Relaxed structures: AlB3N4

Hydrostatic pressure was applied to AlB3N4. The atoms and the lattice relaxed at each pressure.

AlB3N4 (Imm2), at 1 GPa, relaxed in r2SCAN+D3(BJ):
{"group": "Imm2", "cell": {"a": 2.625, "b": 13.067, "c": 4.681}, "sites": [["Al", "2a", 0, 0, 0.9717], ["B", "2b", 0, 0.5, 0.9756], ["B", "4d", 0, 0.2505, 0.0223], ["N", "2a", 0, 0, 0.6116], ["N", "2b", 0, 0.5, 0.6849], ["N", "4d", 0, 0.2511, 0.3557]]}

AlB3N4 (Imm2), at 2 GPa, relaxed in r2SCAN+D3(BJ):
{"group": "Imm2", "cell": {"a": 2.622, "b": 12.784, "c": 4.677}, "sites": [["Al", "2a", 0, 0, 0.9717], ["B", "2b", 0, 0.5, 0.9758], ["B", "4d", 0, 0.2506, 0.0222], ["N", "2a", 0, 0, 0.6117], ["N", "2b", 0, 0.5, 0.6852], ["N", "4d", 0, 0.2512, 0.3556]]}

AlB3N4 (Imm2), at 4 GPa, relaxed in r2SCAN+D3(BJ):
{"group": "Imm2", "cell": {"a": 2.615, "b": 12.363, "c": 4.67}, "sites": [["Al", "2a", 0, 0, 0.9716], ["B", "2b", 0, 0.5, 0.976], ["B", "4d", 0, 0.2508, 0.0222], ["N", "2a", 0, 0, 0.6118], ["N", "2b", 0, 0.5, 0.6855], ["N", "4d", 0, 0.2515, 0.3553]]}
